Tetragonal ZrTi3S8 from first principles

ZrTi3S8 was built from ZrTi3O8 (P-4m2; itself made from TiO2 by substitution) by replacing O by S.

r2SCAN: meta-GGA DFT (VASP), gave the structure
PBEsol: plane-wave DFT (VASP), relaxed for itself

Computing times, on virtual CPUs of a shared server
Method | k-points | One run
r2SCAN (VASP) | 6×6×3 | not given
r2SCAN (GPAW) | 6×6×3 | 14 min on 8 CPUs
PBEsol (VASP) | 6×6×3 | not given
rSCAN (VASP) | 6×6×3 | not given
One run is the wall time to compute the 12-atom cell from scratch, at fixed geometry with those k-points, plus any analysis of its bands, orbitals and charges, which differs between methods.

The cell's proportions changed by 23% as it relaxed. A machine-learned potential finds that this structure, once disturbed, distorts and gains at least 14 meV per atom. The density of states is a broadened average over interpolated bands, and can be 20% or more from the value at the Fermi level itself. The formation energy's elemental references include the S8 molecule.

The crystal is tetragonal, P-4m2 (No. 115), with a = 4.898 Å, c = 10.652 Å. Its sites are S 2f (1/2, 1/2, 0.2407), 2g (0, 1/2, 0.0353), 2g (0, 1/2, 0.4832), 2e (0, 0, 0.2775); Ti 2g (0, 1/2, 0.2620), 1d (0, 0, 1/2); Zr 1b (1/2, 1/2, 0).

Method | Formation energy (eV/atom) | Volume per atom (Å³) | Density of states within 0.4 eV of E_F (states/eV per atom) | Highest phonon at Γ (cm⁻¹)
r2SCAN | −1.418 | 21.29 | 0.13 | n/a
PBEsol | −1.240 | 20.06 | 0.25 | 383

It has no band gap in r2SCAN, and the states at the Fermi level are mainly Ti d and S p. The tight-binding model GFN1-xTB disagrees on the band gap, giving 0.48 eV.

At 0 K, PBEsol finds it unstable, with imaginary vibration at the zone centre (down to 103i cm⁻¹).